Relaxed structures: Ga4As2PSb

In Ga4As2PSb, every Ga atom was replaced by Al or In. Each began in the structure of Ga4As2PSb, and the atoms and the lattice relaxed within its symmetry.

Ga4As2PSb (I-4), relaxed in AM05 (VASP):
{"group": "I-4", "cell": {"a": 5.727, "c": 11.441}, "sites": [["As", "2a", 0, 0, 0], ["As", "2d", 0, 0.5, 0.75], ["Ga", "8g", 0.2314, 0.2452, 0.1315], ["P", "2c", 0, 0.5, 0.25], ["Sb", "2b", 0, 0, 0.5]]}

Ga4As2PSb (I-4), relaxed in MS1 (VASP):
{"group": "I-4", "cell": {"a": 5.75, "c": 11.48}, "sites": [["As", "2a", 0, 0, 0], ["As", "2d", 0, 0.5, 0.75], ["Ga", "8g", 0.232, 0.2454, 0.1307], ["P", "2c", 0, 0.5, 0.25], ["Sb", "2b", 0, 0, 0.5]]}

Ga4As2PSb (I-4), relaxed in HISS+SOC (our DFT code):
{"group": "I-4", "cell": {"a": 5.7, "c": 11.392}, "sites": [["As", "2a", 0, 0, 0], ["As", "2d", 0, 0.5, 0.75], ["Ga", "8g", 0.232, 0.2449, 0.1313], ["P", "2c", 0, 0.5, 0.25], ["Sb", "2b", 0, 0, 0.5]]}

Al4As2PSb (I-4), relaxed in AM05 (VASP):
{"group": "I-4", "cell": {"a": 5.756, "c": 11.49}, "sites": [["Al", "8g", 0.2309, 0.2436, 0.132], ["As", "2a", 0, 0, 0], ["As", "2d", 0, 0.5, 0.75], ["P", "2c", 0, 0.5, 0.25], ["Sb", "2b", 0, 0, 0.5]]}

Al4As2PSb (I-4), relaxed in MS1 (VASP):
{"group": "I-4", "cell": {"a": 5.774, "c": 11.534}, "sites": [["Al", "8g", 0.2308, 0.2439, 0.1319], ["As", "2a", 0, 0, 0], ["As", "2d", 0, 0.5, 0.75], ["P", "2c", 0, 0.5, 0.25], ["Sb", "2b", 0, 0, 0.5]]}

Al4As2PSb (I-4), relaxed in HISS+SOC (our DFT code):
{"group": "I-4", "cell": {"a": 5.729, "c": 11.442}, "sites": [["Al", "8g", 0.2316, 0.2437, 0.1317], ["As", "2a", 0, 0, 0], ["As", "2d", 0, 0.5, 0.75], ["P", "2c", 0, 0.5, 0.25], ["Sb", "2b", 0, 0, 0.5]]}

In4As2PSb (I-4), relaxed in HSE06 (our DFT code):
{"group": "I-4", "cell": {"a": 6.166, "c": 12.318}, "sites": [["As", "2a", 0, 0, 0], ["As", "2d", 0, 0.5, 0.75], ["In", "8g", 0.2336, 0.245, 0.1311], ["P", "2c", 0, 0.5, 0.25], ["Sb", "2b", 0, 0, 0.5]]}

In4As2PSb (I-4), relaxed in AM05 (VASP):
{"group": "I-4", "cell": {"a": 6.158, "c": 12.306}, "sites": [["As", "2a", 0, 0, 0], ["As", "2d", 0, 0.5, 0.75], ["In", "8g", 0.2334, 0.2452, 0.1312], ["P", "2c", 0, 0.5, 0.25], ["Sb", "2b", 0, 0, 0.5]]}

In4As2PSb (I-4), relaxed in MS1 (VASP):
{"group": "I-4", "cell": {"a": 6.188, "c": 12.346}, "sites": [["As", "2a", 0, 0, 0], ["As", "2d", 0, 0.5, 0.75], ["In", "8g", 0.2338, 0.2449, 0.1308], ["P", "2c", 0, 0.5, 0.25], ["Sb", "2b", 0, 0, 0.5]]}

In4As2PSb (I-4), relaxed in HISS+SOC (our DFT code):
{"group": "I-4", "cell": {"a": 6.121, "c": 12.231}, "sites": [["As", "2a", 0, 0, 0], ["As", "2d", 0, 0.5, 0.75], ["In", "8g", 0.2337, 0.2449, 0.131], ["P", "2c", 0, 0.5, 0.25], ["Sb", "2b", 0, 0, 0.5]]}

Al4As2PSb (I-4), held on the lattice of Ga4As2PSb, relaxed in HSE06 (our DFT code):
{"group": "I-4", "cell": {"a": 5.742, "c": 11.472}, "sites": [["Al", "8g", 0.2315, 0.2438, 0.1318], ["As", "2a", 0, 0, 0], ["As", "2d", 0, 0.5, 0.75], ["P", "2c", 0, 0.5, 0.25], ["Sb", "2b", 0, 0, 0.5]]}

Al4As2PSb (I-4), held on the lattice of Ga4As2PSb, relaxed in PBEsol (our DFT code):
{"group": "I-4", "cell": {"a": 5.717, "c": 11.419}, "sites": [["Al", "8g", 0.2311, 0.2434, 0.1319], ["As", "2a", 0, 0, 0], ["As", "2d", 0, 0.5, 0.75], ["P", "2c", 0, 0.5, 0.25], ["Sb", "2b", 0, 0, 0.5]]}

Al4As2PSb (I-4), held on the lattice of Ga4As2PSb, relaxed in r2SCAN (our DFT code):
{"group": "I-4", "cell": {"a": 5.73, "c": 11.448}, "sites": [["Al", "8g", 0.2314, 0.2433, 0.1318], ["As", "2a", 0, 0, 0], ["As", "2d", 0, 0.5, 0.75], ["P", "2c", 0, 0.5, 0.25], ["Sb", "2b", 0, 0, 0.5]]}

Al4As2PSb (I-4), held on the lattice of Ga4As2PSb, relaxed in AM05 (VASP):
{"group": "I-4", "cell": {"a": 5.727, "c": 11.441}, "sites": [["Al", "8g", 0.2308, 0.2435, 0.1321], ["As", "2a", 0, 0, 0], ["As", "2d", 0, 0.5, 0.75], ["P", "2c", 0, 0.5, 0.25], ["Sb", "2b", 0, 0, 0.5]]}

Al4As2PSb (I-4), held on the lattice of Ga4As2PSb, relaxed in MS1 (VASP):
{"group": "I-4", "cell": {"a": 5.757, "c": 11.47}, "sites": [["Al", "8g", 0.2308, 0.2438, 0.1319], ["As", "2a", 0, 0, 0], ["As", "2d", 0, 0.5, 0.75], ["P", "2c", 0, 0.5, 0.25], ["Sb", "2b", 0, 0, 0.5]]}

Al4As2PSb (I-4), held on the lattice of Ga4As2PSb, relaxed in HISS+SOC (our DFT code):
{"group": "I-4", "cell": {"a": 5.701, "c": 11.391}, "sites": [["Al", "8g", 0.2315, 0.2435, 0.1317], ["As", "2a", 0, 0, 0], ["As", "2d", 0, 0.5, 0.75], ["P", "2c", 0, 0.5, 0.25], ["Sb", "2b", 0, 0, 0.5]]}
